Relaxed structures: Ba4Cu3O6Se

One point defect at a time was put into Ba4Cu3O6Se: O vacancy; Se-on-Cu antisite; O interstitial. The perfect cell has 28 atoms. Its lattice was held, and the atoms relaxed.

Ba4Cu3O6Se (Im-3m), relaxed in r2SCAN (our DFT code):
{"group": "Im-3m", "cell": {"a": 7.845}, "sites": [["Ba", "8c", 0.25, 0.25, 0.25], ["Cu", "6b", 0, 0, 0.5], ["O", "12d", 0, 0.25, 0.5], ["Se", "2a", 0, 0, 0]]}

Ba4Cu3O6Se (Im-3m), relaxed in PBEsol (our DFT code):
{"group": "Im-3m", "cell": {"a": 7.773}, "sites": [["Ba", "8c", 0.25, 0.25, 0.25], ["Cu", "6b", 0, 0, 0.5], ["O", "12d", 0, 0.25, 0.5], ["Se", "2a", 0, 0, 0]]}

Ba4Cu3O6Se (Im-3m), relaxed in r2SCAN+D3(BJ)-ATM (our DFT code):
{"group": "Im-3m", "cell": {"a": 7.819}, "sites": [["Ba", "8c", 0.25, 0.25, 0.25], ["Cu", "6b", 0, 0, 0.5], ["O", "12d", 0, 0.25, 0.5], ["Se", "2a", 0, 0, 0]]}

Ba4Cu3O6Se (Im-3m), relaxed in LDA (SIESTA):
{"group": "Im-3m", "cell": {"a": 7.734}, "sites": [["Ba", "8c", 0.25, 0.25, 0.25], ["Cu", "6b", 0, 0, 0.5], ["O", "12d", 0, 0.25, 0.5], ["Se", "2a", 0, 0, 0]]}

A neutral O vacancy in Ba4Cu3O6Se (Im-3m), 28-atom cell, relaxed in r2SCAN (our DFT code):
{"group": "P-4m2", "cell": {"a": 7.845, "c": 7.845}, "sites": [["Ba", "4h", 0.243, 0.243, 0], ["Ba", "4i", 0.251, 0.251, 0.5], ["Cu", "2e", 0, 0, 0.2537], ["Cu", "2f", 0.5, 0.5, 0.2504], ["Cu", "2g", 0, 0.5, 0.7575], ["O", "1a", 0, 0, 0], ["O", "1c", 0.5, 0.5, 0.5], ["O", "1d", 0, 0, 0.5], ["O", "4j", 0, 0.2496, 0.7458], ["O", "4k", 0.2623, 0.5, 0.7728], ["Se", "2g", 0, 0.5, 0.2502]]}

A neutral O vacancy in Ba4Cu3O6Se (Im-3m), 28-atom cell, relaxed in PBEsol (our DFT code):
{"group": "P-4m2", "cell": {"a": 7.773, "c": 7.773}, "sites": [["Ba", "4h", 0.2429, 0.2429, 0], ["Ba", "4i", 0.2509, 0.2509, 0.5], ["Cu", "2e", 0, 0, 0.2535], ["Cu", "2f", 0.5, 0.5, 0.25], ["Cu", "2g", 0, 0.5, 0.7579], ["O", "1a", 0, 0, 0], ["O", "1c", 0.5, 0.5, 0.5], ["O", "1d", 0, 0, 0.5], ["O", "4j", 0, 0.2499, 0.745], ["O", "4k", 0.2612, 0.5, 0.7738], ["Se", "2g", 0, 0.5, 0.25]]}

A neutral O vacancy in Ba4Cu3O6Se (Im-3m), 28-atom cell, relaxed in r2SCAN+D3(BJ)-ATM (our DFT code):
{"group": "P-4m2", "cell": {"a": 7.819, "c": 7.819}, "sites": [["Ba", "4h", 0.2433, 0.2433, 0], ["Ba", "4i", 0.2512, 0.2512, 0.5], ["Cu", "2e", 0, 0, 0.2536], ["Cu", "2f", 0.5, 0.5, 0.2496], ["Cu", "2g", 0, 0.5, 0.7575], ["O", "1a", 0, 0, 0], ["O", "1c", 0.5, 0.5, 0.5], ["O", "1d", 0, 0, 0.5], ["O", "4j", 0, 0.2495, 0.7457], ["O", "4k", 0.2617, 0.5, 0.7727], ["Se", "2g", 0, 0.5, 0.2501]]}

A neutral O vacancy in Ba4Cu3O6Se (Im-3m), 28-atom cell, relaxed in LDA (SIESTA):
{"group": "P-4m2", "cell": {"a": 7.734, "c": 7.734}, "sites": [["Ba", "4h", 0.2428, 0.2428, 0], ["Ba", "4i", 0.2509, 0.2509, 0.5], ["Cu", "2e", 0, 0, 0.2536], ["Cu", "2f", 0.5, 0.5, 0.251], ["Cu", "2g", 0, 0.5, 0.7574], ["O", "1a", 0, 0, 0], ["O", "1c", 0.5, 0.5, 0.5], ["O", "1d", 0, 0, 0.5], ["O", "4j", 0, 0.2498, 0.7445], ["O", "4k", 0.2605, 0.5, 0.7739], ["Se", "2g", 0, 0.5, 0.2496]]}

A neutral Se-on-Cu antisite in Ba4Cu3O6Se (Im-3m), 28-atom cell, relaxed in r2SCAN (our DFT code):
{"group": "P4/mmm", "cell": {"a": 7.845, "c": 7.845}, "sites": [["Ba", "8r", 0.2501, 0.2501, 0.2461], ["Cu", "1c", 0.5, 0.5, 0], ["Cu", "2e", 0, 0.5, 0.5], ["Cu", "2f", 0, 0.5, 0], ["O", "4i", 0, 0.5, 0.2477], ["O", "4m", 0, 0.2591, 0.5], ["O", "4n", 0.2493, 0.5, 0], ["Se", "1a", 0, 0, 0], ["Se", "1b", 0, 0, 0.5], ["Se", "1d", 0.5, 0.5, 0.5]]}

A neutral Se-on-Cu antisite in Ba4Cu3O6Se (Im-3m), 28-atom cell, relaxed in PBEsol (our DFT code):
{"group": "P4/mmm", "cell": {"a": 7.773, "c": 7.773}, "sites": [["Ba", "8r", 0.2508, 0.2508, 0.2456], ["Cu", "1c", 0.5, 0.5, 0], ["Cu", "2e", 0, 0.5, 0.5], ["Cu", "2f", 0, 0.5, 0], ["O", "4i", 0, 0.5, 0.2481], ["O", "4m", 0, 0.2577, 0.5], ["O", "4n", 0.2499, 0.5, 0], ["Se", "1a", 0, 0, 0], ["Se", "1b", 0, 0, 0.5], ["Se", "1d", 0.5, 0.5, 0.5]]}

A neutral Se-on-Cu antisite in Ba4Cu3O6Se (Im-3m), 28-atom cell, relaxed in r2SCAN+D3(BJ)-ATM (our DFT code):
{"group": "P4/mmm", "cell": {"a": 7.819, "c": 7.819}, "sites": [["Ba", "8r", 0.2501, 0.2501, 0.2461], ["Cu", "1c", 0.5, 0.5, 0], ["Cu", "2e", 0, 0.5, 0.5], ["Cu", "2f", 0, 0.5, 0], ["O", "4i", 0, 0.5, 0.2478], ["O", "4m", 0, 0.259, 0.5], ["O", "4n", 0.2494, 0.5, 0], ["Se", "1a", 0, 0, 0], ["Se", "1b", 0, 0, 0.5], ["Se", "1d", 0.5, 0.5, 0.5]]}

A neutral Se-on-Cu antisite in Ba4Cu3O6Se (Im-3m), 28-atom cell, relaxed in LDA (SIESTA):
{"group": "P4/mmm", "cell": {"a": 7.734, "c": 7.734}, "sites": [["Ba", "8r", 0.2511, 0.2511, 0.2459], ["Cu", "1c", 0.5, 0.5, 0], ["Cu", "2e", 0, 0.5, 0.5], ["Cu", "2f", 0, 0.5, 0], ["O", "4i", 0, 0.5, 0.248], ["O", "4m", 0, 0.2604, 0.5], ["O", "4n", 0.2499, 0.5, 0], ["Se", "1a", 0, 0, 0], ["Se", "1b", 0, 0, 0.5], ["Se", "1d", 0.5, 0.5, 0.5]]}

A neutral O interstitial in Ba4Cu3O6Se (Im-3m), 28-atom cell, relaxed in r2SCAN (our DFT code):
29
Lattice="7.8448 0 0 0 0 -7.8448 0 7.8448 0" pbc="T T T"
O 0.034 3.852 -5.867
Ba 1.962 5.873 -5.917
Ba 5.95 5.873 -5.917
O 3.956 7.824 -5.884
Ba 2.045 1.985 -5.833
Ba 5.868 1.984 -5.835
O 0.034 1.926 -3.922
Cu 0.033 3.886 -3.922
Se 3.957 3.978 -3.922
O 0.034 5.853 -3.922
Cu 0.034 7.821 -3.922
O 1.994 7.824 -3.922
Cu 3.956 7.793 -3.922
O 5.918 7.824 -3.922
Ba 2.045 1.985 -2.011
Ba 5.868 1.984 -2.01
O 0.034 3.852 -1.978
O 3.956 7.824 -1.961
Ba 1.962 5.873 -1.928
Ba 5.95 5.873 -1.928
Se 0.037 0.25 0
O 3.956 1.926 0
Cu 0.034 3.867 0
O 2.011 3.852 0
Cu 3.956 3.886 0
O 5.901 3.852 0
O 3.956 5.853 0
O 0.033 6.252 0
Cu 3.955 7.821 0

A neutral O interstitial in Ba4Cu3O6Se (Im-3m), 28-atom cell, relaxed in PBEsol (our DFT code):
29
Lattice="7.7734 0 0 0 0 -7.7734 0 7.7734 0" pbc="T T T"
Ba 1.942 5.821 -5.865
Ba 5.898 5.821 -5.865
Ba 2.029 1.967 -5.778
Ba 5.812 1.966 -5.779
O 0.033 3.814 -5.816
O 3.92 7.752 -5.83
O 0.033 1.909 -3.887
Cu 0.033 3.851 -3.887
Se 3.92 3.948 -3.887
O 0.033 5.8 -3.887
Cu 0.033 7.749 -3.887
Cu 3.92 7.718 -3.887
O 1.977 7.752 -3.887
O 5.864 7.752 -3.887
Ba 2.029 1.967 -1.995
Ba 5.812 1.966 -1.995
O 0.033 3.814 -1.958
Ba 1.942 5.821 -1.909
Ba 5.898 5.821 -1.909
O 3.92 7.752 -1.943
Se 0.035 0.268 0
O 3.92 1.909 0
Cu 0.033 3.824 0
O 1.991 3.814 0
O 5.849 3.814 0
Cu 3.92 3.851 0
O 3.92 5.8 0
O 0.033 6.191 0
Cu 3.92 7.749 0

A neutral O interstitial in Ba4Cu3O6Se (Im-3m), 28-atom cell, relaxed in r2SCAN+D3(BJ)-ATM (our DFT code):
29
Lattice="7.8192 0 0 0 0 -7.8192 0 7.8192 0" pbc="T T T"
Ba 1.956 5.855 -5.897
Ba 5.93 5.855 -5.897
O 3.943 7.798 -5.865
Ba 2.039 1.978 -5.814
Ba 5.848 1.978 -5.814
O 0.034 3.839 -5.848
O 0.034 1.92 -3.91
Cu 0.034 3.873 -3.91
Se 3.943 3.967 -3.91
O 0.034 5.834 -3.91
Cu 0.034 7.795 -3.91
O 1.988 7.798 -3.91
Cu 3.943 7.767 -3.91
O 5.899 7.798 -3.91
Ba 2.039 1.978 -2.005
Ba 5.848 1.978 -2.005
O 0.034 3.839 -1.971
O 3.943 7.798 -1.954
Ba 1.956 5.855 -1.922
Ba 5.93 5.855 -1.922
Se 0.034 0.252 0
O 3.943 1.92 0
O 2.004 3.839 0
O 5.882 3.839 0
Cu 0.034 3.854 0
Cu 3.943 3.873 0
O 3.943 5.834 0
O 0.034 6.228 0
Cu 3.943 7.795 0

A neutral O interstitial in Ba4Cu3O6Se (Im-3m), 28-atom cell, relaxed in LDA (SIESTA):
29
Lattice="7.734 0 0 0 0 -7.734 0 7.734 0" pbc="T T T"
Ba 2.017 1.956 -5.75
Ba 5.784 1.956 -5.751
O 0.033 3.793 -5.785
Ba 1.932 5.794 -5.835
Ba 5.869 5.794 -5.835
O 3.9 7.713 -5.801
O 0.033 1.903 -3.867
Cu 0.033 3.837 -3.867
Se 3.901 3.924 -3.867
O 0.033 5.774 -3.867
Cu 0.033 7.713 -3.867
O 1.966 7.713 -3.867
Cu 3.9 7.675 -3.867
O 5.834 7.713 -3.867
Ba 2.017 1.956 -1.984
Ba 5.784 1.956 -1.983
O 0.033 3.793 -1.949
Ba 1.932 5.794 -1.899
Ba 5.869 5.794 -1.899
O 3.9 7.713 -1.933
Se 0.034 0.272 0
O 3.9 1.902 0
Cu 0.033 3.84 0
O 1.983 3.792 0
Cu 3.9 3.837 0
O 5.818 3.793 0
O 3.9 5.774 0
O 0.034 6.094 0
Cu 3.9 7.713 0
